Relaxed structures: GeSi3

In GeSi3, every Ge atom was replaced by C or Sn. Each began in the structure of GeSi3, and the atoms and the lattice relaxed within its symmetry.

GeSi3 (P-4m2), relaxed in r2SCAN (VASP):
{"group": "P-4m2", "cell": {"a": 3.883, "c": 10.981}, "sites": [["Ge", "2g", 0, 0.5, 0.3731], ["Si", "1b", 0.5, 0.5, 0], ["Si", "1c", 0.5, 0.5, 0.5], ["Si", "2e", 0, 0, 0.2454], ["Si", "2g", 0, 0.5, 0.8769]]}

GeSi3 (P-4m2), relaxed in PBEsol (GPAW):
{"group": "P-4m2", "cell": {"a": 3.888, "c": 10.993}, "sites": [["Ge", "2g", 0, 0.5, 0.3727], ["Si", "1b", 0.5, 0.5, 0], ["Si", "1c", 0.5, 0.5, 0.5], ["Si", "2e", 0, 0, 0.2448], ["Si", "2g", 0, 0.5, 0.8773]]}

GeSi3 (P-4m2), relaxed in SCAN+rVV10 (VASP):
{"group": "P-4m2", "cell": {"a": 3.866, "c": 10.939}, "sites": [["Ge", "2g", 0, 0.5, 0.3734], ["Si", "1b", 0.5, 0.5, 0], ["Si", "1c", 0.5, 0.5, 0.5], ["Si", "2e", 0, 0, 0.2458], ["Si", "2g", 0, 0.5, 0.8766]]}

CSi3 (P-4m2), relaxed in r2SCAN (VASP):
{"group": "P-4m2", "cell": {"a": 3.45, "c": 9.852}, "sites": [["C", "2g", 0, 0.5, 0.4017], ["Si", "1b", 0.5, 0.5, 0], ["Si", "1c", 0.5, 0.5, 0.5], ["Si", "2e", 0, 0, 0.2975], ["Si", "2g", 0, 0.5, 0.8523]]}

CSi3 (P-4m2), relaxed in PBEsol (GPAW):
{"group": "P-4m2", "cell": {"a": 3.447, "c": 9.857}, "sites": [["C", "2g", 0, 0.5, 0.4023], ["Si", "1b", 0.5, 0.5, 0], ["Si", "1c", 0.5, 0.5, 0.5], ["Si", "2e", 0, 0, 0.2996], ["Si", "2g", 0, 0.5, 0.8515]]}

CSi3 (P-4m2), relaxed in SCAN+rVV10 (VASP):
{"group": "P-4m2", "cell": {"a": 3.444, "c": 9.828}, "sites": [["C", "2g", 0, 0.5, 0.4016], ["Si", "1b", 0.5, 0.5, 0], ["Si", "1c", 0.5, 0.5, 0.5], ["Si", "2e", 0, 0, 0.2973], ["Si", "2g", 0, 0.5, 0.8524]]}

SnSi3 (P-4m2), relaxed in r2SCAN (VASP):
{"group": "P-4m2", "cell": {"a": 4.036, "c": 11.501}, "sites": [["Si", "1b", 0.5, 0.5, 0], ["Si", "1c", 0.5, 0.5, 0.5], ["Si", "2e", 0, 0, 0.2265], ["Si", "2g", 0, 0.5, 0.886], ["Sn", "2g", 0, 0.5, 0.3641]]}

SnSi3 (P-4m2), relaxed in PBEsol (GPAW):
{"group": "P-4m2", "cell": {"a": 4.031, "c": 11.463}, "sites": [["Si", "1b", 0.5, 0.5, 0], ["Si", "1c", 0.5, 0.5, 0.5], ["Si", "2e", 0, 0, 0.2264], ["Si", "2g", 0, 0.5, 0.8861], ["Sn", "2g", 0, 0.5, 0.364]]}

SnSi3 (P-4m2), relaxed in SCAN+rVV10 (VASP):
{"group": "P-4m2", "cell": {"a": 4.023, "c": 11.45}, "sites": [["Si", "1b", 0.5, 0.5, 0], ["Si", "1c", 0.5, 0.5, 0.5], ["Si", "2e", 0, 0, 0.2261], ["Si", "2g", 0, 0.5, 0.8862], ["Sn", "2g", 0, 0.5, 0.3638]]}

SnSi3 (P-4m2), held on the lattice of GeSi3, relaxed in r2SCAN (VASP):
{"group": "P-4m2", "cell": {"a": 3.886, "c": 10.965}, "sites": [["Si", "1b", 0.5, 0.5, 0], ["Si", "1c", 0.5, 0.5, 0.5], ["Si", "2e", 0, 0, 0.2248], ["Si", "2g", 0, 0.5, 0.8867], ["Sn", "2g", 0, 0.5, 0.3633]]}

SnSi3 (P-4m2), held on the lattice of GeSi3, relaxed in PBEsol (GPAW):
{"group": "P-4m2", "cell": {"a": 3.892, "c": 10.97}, "sites": [["Si", "1b", 0.5, 0.5, 0], ["Si", "1c", 0.5, 0.5, 0.5], ["Si", "2e", 0, 0, 0.2246], ["Si", "2g", 0, 0.5, 0.8869], ["Sn", "2g", 0, 0.5, 0.3632]]}

SnSi3 (P-4m2), held on the lattice of GeSi3, relaxed in SCAN+rVV10 (VASP):
{"group": "P-4m2", "cell": {"a": 3.869, "c": 10.924}, "sites": [["Si", "1b", 0.5, 0.5, 0], ["Si", "1c", 0.5, 0.5, 0.5], ["Si", "2e", 0, 0, 0.225], ["Si", "2g", 0, 0.5, 0.8864], ["Sn", "2g", 0, 0.5, 0.3635]]}
